Monoclinic Nb5Rh from first principles

This crystal was built from Ta5Rh (C2/m) by replacing Ta by Nb.

How was it computed?
The geometry is from r2SCAN (VASP, 450 eV cutoff) under symmetry constraints. Values from PBEsol (VASP) and the machine-learned potential MACE-MPA-0 follow a separate relaxation.

Computing times, on virtual CPUs of a shared Intel Xeon server
Method | k-points | One run
r2SCAN (VASP) | 12×12×6 | 3.9 min on 8 CPUs
PBEsol (VASP) | 12×12×6 | 3 min on 4 CPUs
MACE-MPA-0 | n/a | under 1 s on 1 CPU
One run is the wall time to compute the 6-atom cell from scratch, at fixed geometry with those k-points, plus any analysis of its bands, orbitals and charges, which differs between methods.

The density of states is a broadened average over interpolated bands, and can be 20% or more from the value at the Fermi level itself.

Where are the atoms?
The crystal is monoclinic (C2/m). Its primitive cell in JSON:
{"lattice_angstrom": [[5.1198, -1.6502, 0.004], [5.1198, 1.6502, 0.004], [-2.0614, 0.0, 6.1113]], "species": ["Rh", "Nb", "Nb", "Nb", "Nb", "Nb"], "fractional": [[0.0, 0.0, 0.5], [0.0, 0.0, 0.0], [0.337, 0.337, 0.1692], [0.663, 0.663, 0.8308], [0.3323, 0.3323, 0.6654], [0.6677, 0.6677, 0.3346]]}

What does the calculation predict?
Property | Method and value
Formation energy (eV/atom) | r2SCAN gives −0.219, PBEsol gives −0.194, MACE-MPA-0 gives −0.183
Volume per atom (Å³) | r2SCAN gives 17.22, PBEsol gives 16.78, MACE-MPA-0 gives 17.45
Bulk modulus (GPa) | MACE-MPA-0 gives 215
Density of states at E_F (states/eV per atom) | r2SCAN gives 0.60, PBEsol gives 0.65

It has no band gap in r2SCAN, and the states at the Fermi level are mainly Nb d.

What is known of its stability?
At 0 K, MACE-MPA-0 finds no imaginary vibration in a supercell of 48 atoms.